Magnetic moments of MoFeGe (Pnma)

The starting structure is that of NbRhGe (Pnma), with Rh replaced by Fe, and Nb replaced by Mo.

Method
VASP relaxed the atoms and the lattice in PBE, with PBE PAW potentials (Fe_pv, Ge_d, Mo_pv), a 520 eV cutoff, Gaussian smearing of 0.1 eV and 5×7×4 k-points along the computed cell's own vectors. The spins are collinear and spin–orbit coupling is left out, so no moment has an orbital part. An atom's moment is the part within a sphere round it, so the atoms' moments needn't add up to the cell's. In a test, a search of spin orders like the one below ended with antiparallel spins for three in four known antiferromagnets, and with parallel ones for seven in eight ferromagnets.

Computing times, on virtual CPUs of a shared Intel Xeon server
Method | k-points | Work | Runs | Total CPU time
PBE (VASP) | 5×7×4 | 1 cell of 12 atoms, relaxed | 7 | 8.1 h
A total includes any relaxation, mostly from another method's geometry, and further runs for band edges, spin states, other properties or references, whose cells and meshes can differ.

The PBE formation energy is against the pure elements, each relaxed by the same method, and has no fitted corrections. In a test on known compounds, such values lay typically 0.05 eV per atom from measured enthalpies, and over 0.18 in one case of ten. It doesn't show whether the crystal is stable against other compounds.

Structure
The crystal is orthorhombic (Pnma). Its 12-atom cell in extended XYZ format, in Å:
12
Lattice="6.0686 0 0 0 3.8463 0 0 0 6.9742" pbc="T T T"
Fe 2.189 0.962 3.894
Fe 5.223 0.962 6.567
Fe 3.879 2.885 3.08
Fe 0.845 2.885 0.407
Ge 4.501 0.962 4.299
Ge 1.467 0.962 6.162
Ge 1.567 2.885 2.675
Ge 4.601 2.885 0.812
Mo 5.944 0.962 2.133
Mo 2.91 0.962 1.354
Mo 0.124 2.885 4.841
Mo 3.159 2.885 5.621

Spin moments in μB, in the same order of atoms:
PBE: 0.00 0.00 0.00 0.00 0.00 0.00 0.00 0.00 0.00 0.00 0.00 0.00

Results
Property | Method and value
Net spin moment of the 12-atom cell | PBE gives 0.00 μB
Formation energy | PBE gives −0.057 eV/atom
Volume | PBE gives 13.57 Å³ per atom

In PBE the state given has no atom with a moment of 0.1 μB or more, and no gap or one of under 0.1 eV. Its spins started with sizes of 3 μB on Fe. The crystal was first relaxed from a start with parallel spins, and two other patterns of signs were then tried at that geometry. The first state is the one given. The nearest other had antiparallel spins that cancel, and lay within 1 meV per atom of Fe of it, above or below. So small a difference leaves the true order open. The relaxation kept the symmetry of the atoms and their starting spins. Any distortions of under 0.02 Å were then averaged out.